CsNaTeSe (P3m1)

This crystal was built from CsRbTeSe (P3m1) by replacing Rb by Na.

Method
Structure relaxed by HSE06 in the program VASP. Relaxed separately: r2SCAN (VASP), the machine-learned potential PET-OMat-S and rSCAN (GPAW).

Computing times, on virtual CPUs of a shared AMD EPYC server
Method | k-points | One run
HSE06 (VASP) | 3×3×3 | not given
r2SCAN (VASP) | 6×6×5 | not given
rSCAN (GPAW) | 6×6×5 | 2.7 min on 2 CPUs
MS1 (VASP) | 6×6×5 | not given
sX-LDA (VASP) | 3×3×3 | not given
PET-OMat-S | n/a | under 1 s on 1 CPU
One run is the wall time to compute the 4-atom cell from scratch, at fixed geometry with those k-points, plus any analysis of its bands, orbitals and charges, which differs between methods. Semilocal runs correct the energies, forces and stresses of HSE06 (VASP) and sX-LDA (VASP) for a coarse k-mesh, and a single run's time leaves them out.

The cell's proportions changed by 23% as it relaxed. A machine-learned potential finds that this structure, once disturbed, distorts and gains at least 21 meV per atom. Spin-orbit coupling is left out of the properties listed below, though the crystal holds Te. The HSE06 k-mesh is coarse, which can put its gap about 0.05 eV off.

Structure
The crystal is trigonal, P3m1 (No. 156), with a = 5.168 Å, c = 7.065 Å. Its sites are Se 1a (0, 0, 0.292); Na 1c (2/3, 1/3, 0.472); Te 1a (0, 0, 0.656); Cs 1b (1/3, 2/3, 0.998). Cs has 3 Se at 3.64 and 3 Te at 3.84 Å; Na has 3 Se at 3.24 and 3 Te at 3.26 Å.

Properties
Property | HSE06 | r2SCAN | PET-OMat-S | rSCAN
Band gap (eV) | 1.31 | 0.68 | n/a | 0.66
Formation energy (eV/atom) | −0.909 | −0.969 | −0.805 | n/a
Volume per atom (Å³) | 40.86 | 40.53 | 41.69 | 40.56
Harmonic-mean electron mass (m_e) | 0.381 | 0.401 | n/a | 0.395
Harmonic-mean hole mass (m_e) | 1.54 | 1.56 | n/a | 1.55

In HSE06 the gap is indirect; the valence edge is mainly Te p and Se p. The hybrid sX-LDA in the program VASP disagrees on the volume per atom, giving 37.34 Å³. PBEsol in the program Quantum ESPRESSO disagrees on the band gap, giving 0.33 eV.

Stability
At 0 K, PET-OMat-S finds it unstable, with imaginary vibration at the zone centre (down to 29i cm⁻¹).